Relaxed structures: Ta2V

Films of Ta2V with (001) faces were cut to different thicknesses. Each has the bulk's composition, and bare surfaces. Indices refer to the conventional cell of the ordered crystal (Fmmm). On the cubic axes of the simpler crystal in which V and Ta aren't told apart, (001) is of the type {110}. The in-plane lattice was held at the bulk's, and all atoms relaxed.

Ta2V (Fmmm), relaxed in PBEsol (GPAW):
{"group": "Fmmm", "cell": {"a": 3.213, "b": 4.579, "c": 13.273}, "sites": [["Ta", "8i", 0, 0, 0.1595], ["V", "4b", 0, 0, 0.5]]}

The (001) surface of Ta2V (Fmmm), 6.6 Å film, relaxed in PBEsol (GPAW):
3
Lattice="2.797 0.0003 0 -0.9517 2.6301 0 0 0 17.2351" pbc="T T F"
Ta 0.923 1.315 6.547
V 0 0 8.618
Ta 0.923 1.315 10.688

The (001) surface of Ta2V (Fmmm), 13.3 Å film, relaxed in PBEsol (GPAW):
6
Lattice="2.797 0.0003 0 -0.9517 2.6301 0 0 0 23.8716" pbc="T T F"
Ta 0.923 1.315 6.567
V 0 0 8.606
Ta 0.923 1.315 10.743
Ta 0 0 13.128
V 0.923 1.315 15.265
Ta 0 0 17.304

The (001) surface of Ta2V (Fmmm), 19.9 Å film, relaxed in PBEsol (GPAW):
9
Lattice="2.797 0.0003 0 -0.9517 2.6301 0 0 0 30.5082" pbc="T T F"
Ta 0.923 1.315 6.567
V 0 0 8.604
Ta 0.923 1.315 10.74
Ta 0 0 13.134
V 0.923 1.315 15.254
Ta 0 0 17.374
Ta 0.923 1.315 19.768
V 0 0 21.905
Ta 0.923 1.315 23.941
